Relaxed structures: MgAg2Zn

In MgAg2Zn, one Mg atom in 8 was replaced by Li, Ga or Au. All runs used one cell of 32 atoms, in which the atoms and the lattice relaxed.

MgAg2Zn (Fm-3m), relaxed in PBEsol+SOC (our DFT code):
{"group": "Fm-3m", "cell": {"a": 6.376}, "sites": [["Ag", "8c", 0.25, 0.25, 0.25], ["Mg", "4a", 0, 0, 0], ["Zn", "4b", 0, 0, 0.5]]}

MgAg2Zn (Fm-3m), relaxed in r2SCAN+SOC (our DFT code):
{"group": "Fm-3m", "cell": {"a": 6.419}, "sites": [["Ag", "8c", 0.25, 0.25, 0.25], ["Mg", "4a", 0, 0, 0], ["Zn", "4b", 0, 0, 0.5]]}

Li substituting for Mg in MgAg2Zn (Fm-3m), 1 in 8, relaxed in r2SCAN (our DFT code):
{"group": "Fm-3m", "cell": {"a": 12.809}, "sites": [["Ag", "32f", 0.1225, 0.1225, 0.1225], ["Ag", "32f", 0.1251, 0.1251, 0.3749], ["Li", "4a", 0, 0, 0], ["Mg", "4b", 0, 0, 0.5], ["Mg", "24d", 0, 0.25, 0.25], ["Zn", "8c", 0.25, 0.25, 0.25], ["Zn", "24e", 0, 0, 0.2497]]}

Li substituting for Mg in MgAg2Zn (Fm-3m), 1 in 8, relaxed in PBEsol (VASP):
{"group": "Fm-3m", "cell": {"a": 12.718}, "sites": [["Ag", "32f", 0.1223, 0.1223, 0.1223], ["Ag", "32f", 0.1251, 0.1251, 0.3749], ["Li", "4a", 0, 0, 0], ["Mg", "4b", 0, 0, 0.5], ["Mg", "24d", 0, 0.25, 0.25], ["Zn", "8c", 0.25, 0.25, 0.25], ["Zn", "24e", 0, 0, 0.2496]]}

Li substituting for Mg in MgAg2Zn (Fm-3m), 1 in 8, relaxed in PBEsol+SOC (our DFT code):
{"group": "Fm-3m", "cell": {"a": 12.714}, "sites": [["Ag", "32f", 0.1223, 0.1223, 0.1223], ["Ag", "32f", 0.125, 0.125, 0.375], ["Li", "4a", 0, 0, 0], ["Mg", "4b", 0, 0, 0.5], ["Mg", "24d", 0, 0.25, 0.25], ["Zn", "8c", 0.25, 0.25, 0.25], ["Zn", "24e", 0, 0, 0.2496]]}

Li substituting for Mg in MgAg2Zn (Fm-3m), 1 in 8, relaxed in r2SCAN+SOC (our DFT code):
{"group": "Fm-3m", "cell": {"a": 12.805}, "sites": [["Ag", "32f", 0.1225, 0.1225, 0.1225], ["Ag", "32f", 0.1251, 0.1251, 0.3749], ["Li", "4a", 0, 0, 0], ["Mg", "4b", 0, 0, 0.5], ["Mg", "24d", 0, 0.25, 0.25], ["Zn", "8c", 0.25, 0.25, 0.25], ["Zn", "24e", 0, 0, 0.2497]]}

Li substituting for Mg in MgAg2Zn (Fm-3m), 1 in 8, relaxed in HSE06 (our DFT code):
{"group": "Fm-3m", "cell": {"a": 12.938}, "sites": [["Ag", "32f", 0.1226, 0.1226, 0.1226], ["Ag", "32f", 0.125, 0.125, 0.375], ["Li", "4a", 0, 0, 0], ["Mg", "4b", 0, 0, 0.5], ["Mg", "24d", 0, 0.25, 0.25], ["Zn", "8c", 0.25, 0.25, 0.25], ["Zn", "24e", 0, 0, 0.2496]]}

Ga substituting for Mg in MgAg2Zn (Fm-3m), 1 in 8, relaxed in r2SCAN (our DFT code):
{"group": "Fm-3m", "cell": {"a": 12.819}, "sites": [["Ag", "32f", 0.1226, 0.1226, 0.1226], ["Ag", "32f", 0.1258, 0.1258, 0.3742], ["Ga", "4a", 0, 0, 0], ["Mg", "4b", 0, 0, 0.5], ["Mg", "24d", 0, 0.25, 0.25], ["Zn", "8c", 0.25, 0.25, 0.25], ["Zn", "24e", 0, 0, 0.2538]]}

Ga substituting for Mg in MgAg2Zn (Fm-3m), 1 in 8, relaxed in PBEsol (VASP):
{"group": "Fm-3m", "cell": {"a": 12.731}, "sites": [["Ag", "32f", 0.1225, 0.1225, 0.1225], ["Ag", "32f", 0.1257, 0.1257, 0.3743], ["Ga", "4a", 0, 0, 0], ["Mg", "4b", 0, 0, 0.5], ["Mg", "24d", 0, 0.25, 0.25], ["Zn", "8c", 0.25, 0.25, 0.25], ["Zn", "24e", 0, 0, 0.2537]]}

Ga substituting for Mg in MgAg2Zn (Fm-3m), 1 in 8, relaxed in PBEsol+SOC (our DFT code):
{"group": "Fm-3m", "cell": {"a": 12.727}, "sites": [["Ag", "32f", 0.1225, 0.1225, 0.1225], ["Ag", "32f", 0.1257, 0.1257, 0.3743], ["Ga", "4a", 0, 0, 0], ["Mg", "4b", 0, 0, 0.5], ["Mg", "24d", 0, 0.25, 0.25], ["Zn", "8c", 0.25, 0.25, 0.25], ["Zn", "24e", 0, 0, 0.2537]]}

Ga substituting for Mg in MgAg2Zn (Fm-3m), 1 in 8, relaxed in r2SCAN+SOC (our DFT code):
{"group": "Fm-3m", "cell": {"a": 12.816}, "sites": [["Ag", "32f", 0.1226, 0.1226, 0.1226], ["Ag", "32f", 0.1257, 0.1257, 0.3743], ["Ga", "4a", 0, 0, 0], ["Mg", "4b", 0, 0, 0.5], ["Mg", "24d", 0, 0.25, 0.25], ["Zn", "8c", 0.25, 0.25, 0.25], ["Zn", "24e", 0, 0, 0.2538]]}

Ga substituting for Mg in MgAg2Zn (Fm-3m), 1 in 8, relaxed in HSE06 (our DFT code):
{"group": "Fm-3m", "cell": {"a": 12.939}, "sites": [["Ag", "32f", 0.1228, 0.1228, 0.1228], ["Ag", "32f", 0.1257, 0.1257, 0.3743], ["Ga", "4a", 0, 0, 0], ["Mg", "4b", 0, 0, 0.5], ["Mg", "24d", 0, 0.25, 0.25], ["Zn", "8c", 0.25, 0.25, 0.25], ["Zn", "24e", 0, 0, 0.2532]]}

Au substituting for Mg in MgAg2Zn (Fm-3m), 1 in 8, relaxed in r2SCAN (our DFT code):
{"group": "Fm-3m", "cell": {"a": 12.851}, "sites": [["Ag", "32f", 0.1253, 0.1253, 0.3747], ["Ag", "32f", 0.1256, 0.1256, 0.1256], ["Au", "4a", 0, 0, 0], ["Mg", "4b", 0, 0, 0.5], ["Mg", "24d", 0, 0.25, 0.25], ["Zn", "8c", 0.25, 0.25, 0.25], ["Zn", "24e", 0, 0, 0.251]]}

Au substituting for Mg in MgAg2Zn (Fm-3m), 1 in 8, relaxed in PBEsol (VASP):
{"group": "Fm-3m", "cell": {"a": 12.757}, "sites": [["Ag", "32f", 0.1252, 0.1252, 0.3748], ["Ag", "32f", 0.1255, 0.1255, 0.1255], ["Au", "4a", 0, 0, 0], ["Mg", "4b", 0, 0, 0.5], ["Mg", "24d", 0, 0.25, 0.25], ["Zn", "8c", 0.25, 0.25, 0.25], ["Zn", "24e", 0, 0, 0.2505]]}

Au substituting for Mg in MgAg2Zn (Fm-3m), 1 in 8, relaxed in PBEsol+SOC (our DFT code):
{"group": "Fm-3m", "cell": {"a": 12.751}, "sites": [["Ag", "32f", 0.1252, 0.1252, 0.3748], ["Ag", "32f", 0.1254, 0.1254, 0.1254], ["Au", "4a", 0, 0, 0], ["Mg", "4b", 0, 0, 0.5], ["Mg", "24d", 0, 0.25, 0.25], ["Zn", "8c", 0.25, 0.25, 0.25], ["Zn", "24e", 0, 0, 0.2504]]}

Au substituting for Mg in MgAg2Zn (Fm-3m), 1 in 8, relaxed in r2SCAN+SOC (our DFT code):
{"group": "Fm-3m", "cell": {"a": 12.844}, "sites": [["Ag", "32f", 0.1253, 0.1253, 0.3747], ["Ag", "32f", 0.1254, 0.1254, 0.1254], ["Au", "4a", 0, 0, 0], ["Mg", "4b", 0, 0, 0.5], ["Mg", "24d", 0, 0.25, 0.25], ["Zn", "8c", 0.25, 0.25, 0.25], ["Zn", "24e", 0, 0, 0.251]]}

Au substituting for Mg in MgAg2Zn (Fm-3m), 1 in 8, relaxed in HSE06 (our DFT code):
{"group": "Fm-3m", "cell": {"a": 12.972}, "sites": [["Ag", "32f", 0.1252, 0.1252, 0.3748], ["Ag", "32f", 0.1255, 0.1255, 0.1255], ["Au", "4a", 0, 0, 0], ["Mg", "4b", 0, 0, 0.5], ["Mg", "24d", 0, 0.25, 0.25], ["Zn", "8c", 0.25, 0.25, 0.25], ["Zn", "24e", 0, 0, 0.2502]]}
